Relaxed structures: Al3AsSb2

Films of Al3AsSb2 with (010) faces were cut to different thicknesses. Each has the bulk's composition, and bare surfaces. Indices refer to the conventional cell of the ordered crystal (Imm2). On the cubic axes of the simpler crystal in which As and Sb aren't told apart, (010) is of the type {110}. The in-plane lattice was held at the bulk's, and all atoms relaxed.

The (010) surface of Al3AsSb2 (Imm2), 6.4 Å film, relaxed in r2SCAN (VASP):
6
Lattice="4.2546 0 0 0 6.0101 0 0 0 17.2132" pbc="T T F"
Sb 0 1.49 6.228
Al 2.127 2.839 7.002
Al 0 0.145 8.607
As 2.127 4.72 8.607
Al 2.127 2.839 10.211
Sb 0 1.49 10.985

The (010) surface of Al3AsSb2 (Imm2), 6.4 Å film, relaxed in PBEsol (Quantum ESPRESSO):
6
Lattice="4.2433 0 0 0 5.984 0 0 0 17.2132" pbc="T T F"
Sb 0 1.475 6.225
Al 2.122 2.812 7.024
Al 0 0.172 8.607
As 2.122 4.718 8.607
Al 2.122 2.812 10.189
Sb 0 1.475 10.988

The (010) surface of Al3AsSb2 (Imm2), 12.7 Å film, relaxed in r2SCAN (VASP):
12
Lattice="4.2546 0 0 0 6.0101 0 0 0 23.5822" pbc="T T F"
Sb 0 1.441 6.232
Al 2.127 2.705 7.127
Al 0 5.994 8.491
As 2.127 4.631 8.617
Al 2.127 3.187 10.645
Sb 0 1.577 10.663
Al 0 0.181 12.937
Sb 2.127 4.582 12.919
As 0 1.626 14.965
Al 2.127 2.988 15.091
Al 0 5.71 16.456
Sb 2.127 4.446 17.35

The (010) surface of Al3AsSb2 (Imm2), 12.7 Å film, relaxed in PBEsol (Quantum ESPRESSO):
12
Lattice="4.2433 0 0 0 5.984 0 0 0 23.5822" pbc="T T F"
Sb 0 1.43 6.243
Al 2.122 2.662 7.184
Al 0 5.979 8.495
As 2.122 4.624 8.634
Sb 0 1.574 10.658
Al 2.122 3.178 10.655
Al 0 0.186 12.927
Sb 2.122 4.566 12.924
As 0 1.632 14.949
Al 2.122 2.987 15.088
Al 0 5.654 16.398
Sb 2.122 4.422 17.339

The (010) surface of Al3AsSb2 (Imm2), 19.1 Å film, relaxed in r2SCAN (VASP):
18
Lattice="4.2546 0 0 0 6.0101 0 0 0 29.9512" pbc="T T F"
Sb 0 1.407 6.229
Al 2.127 2.676 7.114
Al 0 5.967 8.493
As 2.127 4.602 8.603
Al 2.127 3.149 10.621
Sb 0 1.541 10.675
Sb 2.127 4.565 12.88
Al 0 0.142 12.959
As 0 1.573 14.976
Al 2.127 2.917 14.976
Al 0 0.142 16.993
Sb 2.127 4.565 17.071
Sb 0 1.541 19.276
Al 2.127 3.149 19.33
As 2.127 4.602 21.348
Al 0 5.967 21.458
Al 2.127 2.676 22.837
Sb 0 1.407 23.722

The (010) surface of Al3AsSb2 (Imm2), 19.1 Å film, relaxed in PBEsol (Quantum ESPRESSO):
18
Lattice="4.2433 0 0 0 5.984 0 0 0 29.9512" pbc="T T F"
Sb 0 1.394 6.248
Al 2.122 2.634 7.176
Al 0 5.953 8.509
As 2.122 4.594 8.626
Al 2.122 3.137 10.637
Sb 0 1.537 10.685
Sb 2.122 4.548 12.887
Al 0 0.142 12.958
As 0 1.569 14.976
Al 2.122 2.91 14.976
Al 0 0.142 16.993
Sb 2.122 4.548 17.064
Sb 0 1.537 19.267
Al 2.122 3.137 19.315
As 2.122 4.594 21.325
Al 0 5.953 21.442
Al 2.122 2.634 22.775
Sb 0 1.394 23.703
